Relaxed structures: NbMoN

In NbMoN, one Nb atom in 9 was replaced by Sn or Pb. All runs used one cell of 27 atoms, in which the atoms and the lattice relaxed.

Sn substituting for Nb in NbMoN (P3m1), 1 in 9, relaxed in r2SCAN (VASP):
{"group": "R3m", "cell": {"a": 9.278, "c": 14.253}, "sites": [["Mo", "9b", 0.2141, 0.4282, 0.4659], ["Mo", "9b", 0.2182, 0.4364, 0.1387], ["Mo", "9b", 0.2213, 0.4426, 0.8087], ["N", "9b", 0.1047, 0.2094, 0.0618], ["N", "9b", 0.1061, 0.2122, 0.3895], ["N", "9b", 0.1104, 0.2209, 0.725], ["Nb", "3a", 0, 0, 0.3016], ["Nb", "3a", 0, 0, 0.6415], ["Nb", "18c", 0.0016, 0.3374, 0.6419], ["Sn", "3a", 0, 0, 0.9367]]}

Sn substituting for Nb in NbMoN (P3m1), 1 in 9, relaxed in PBEsol (VASP):
{"group": "R3m", "cell": {"a": 9.232, "c": 14.138}, "sites": [["Mo", "9b", 0.2152, 0.4303, 0.7984], ["Mo", "9b", 0.2188, 0.4376, 0.471], ["Mo", "9b", 0.221, 0.442, 0.1415], ["N", "9b", 0.1049, 0.2098, 0.396], ["N", "9b", 0.1067, 0.2134, 0.7231], ["N", "9b", 0.1105, 0.2211, 0.0583], ["Nb", "3a", 0, 0, 0.6362], ["Nb", "3a", 0, 0, 0.9745], ["Nb", "18c", 0.002, 0.3378, 0.9757], ["Sn", "3a", 0, 0, 0.27]]}

Pb substituting for Nb in NbMoN (P3m1), 1 in 9, relaxed in r2SCAN (VASP):
{"group": "R3m", "cell": {"a": 9.256, "c": 14.456}, "sites": [["Mo", "9b", 0.2109, 0.4218, 0.4617], ["Mo", "9b", 0.2215, 0.4431, 0.8091], ["Mo", "9b", 0.2219, 0.1109, 0.4747], ["N", "9b", 0.1035, 0.2071, 0.3866], ["N", "9b", 0.1088, 0.2176, 0.0672], ["N", "9b", 0.1103, 0.2207, 0.7263], ["Nb", "3a", 0, 0, 0.2959], ["Nb", "3a", 0, 0, 0.641], ["Nb", "18c", 0.0018, 0.3384, 0.6428], ["Pb", "3a", 0, 0, 0.9293]]}

Pb substituting for Nb in NbMoN (P3m1), 1 in 9, relaxed in PBEsol (VASP):
{"group": "R3m", "cell": {"a": 9.229, "c": 14.272}, "sites": [["Mo", "9b", 0.2124, 0.4249, 0.4619], ["Mo", "9b", 0.2209, 0.4418, 0.8086], ["Mo", "9b", 0.2212, 0.4425, 0.1392], ["N", "9b", 0.1049, 0.2097, 0.3876], ["N", "9b", 0.1074, 0.2147, 0.0669], ["N", "9b", 0.1104, 0.2209, 0.7257], ["Nb", "3a", 0, 0, 0.2992], ["Nb", "3a", 0, 0, 0.6412], ["Nb", "18c", 0.0021, 0.3387, 0.6431], ["Pb", "3a", 0, 0, 0.9308]]}
